Crystal record: SrPdAl3 (I4mm)

The starting structure is a calculated one from the Alexandria database (agm002367074).

We optimised the atoms and lattice with plane-wave r2SCAN in our DFT code, keeping the symmetry. For comparison we relaxed it with PBEsol (our DFT code) and the machine-learned potential MACE-MPA-0.

Computing times, on virtual CPUs of a shared AMD EPYC server
Method | k-points | One run
r2SCAN (our DFT code) | 9×9×9 | 45 s on 1 CPU
r2SCAN (VASP) | 9×9×9 | not given
PBEsol (our DFT code) | 9×9×9 | 28 s on 1 CPU
mBEEF (VASP) | 9×9×9 | not given
r2SCAN+rVV10 (our DFT code) | 9×9×9 | 85 s on 1 CPU
HSE06 (our DFT code) | 9×9×9 | 56 s on 6 CPUs
HSEsol (our DFT code) | 9×9×9 | 55 s on 6 CPUs
MACE-MPA-0 | n/a | under 1 s on 1 CPU
One run is the wall time to compute the 5-atom cell from scratch, at fixed geometry with those k-points, plus any analysis of its bands, orbitals and charges, which differs between methods.

The density of states is a broadened average over interpolated bands, and can be 20% or more from the value at the Fermi level itself.

The crystal is tetragonal, I4mm (No. 107), with a = 4.354 Å, c = 11.021 Å. Its sites are Al 2a (0, 0, 0.3962), 4b (0, 1/2, 0.2465); Sr 2a (0, 0, 0.9998); Pd 2a (0, 0, 0.6276).

Property | r2SCAN | PBEsol | MACE-MPA-0
Formation energy (eV/atom) | −0.564 | −0.531 | −0.543
Volume per atom (Å³) | 20.89 | 20.50 | 21.08
Bulk modulus (GPa) | n/a | 74 | 63
Density of states at E_F (states/eV per atom) | 0.42 | 0.46 | n/a
Shear modulus (GPa) | n/a | 37 | 31
Debye temperature from elasticity (K) | n/a | 350 | 320
Highest phonon at Γ (cm⁻¹) | n/a | 312 | 262

It has no band gap in r2SCAN. It has none in HSE06 or HSEsol either.

At 0 K, PBEsol finds no imaginary vibration at the zone centre.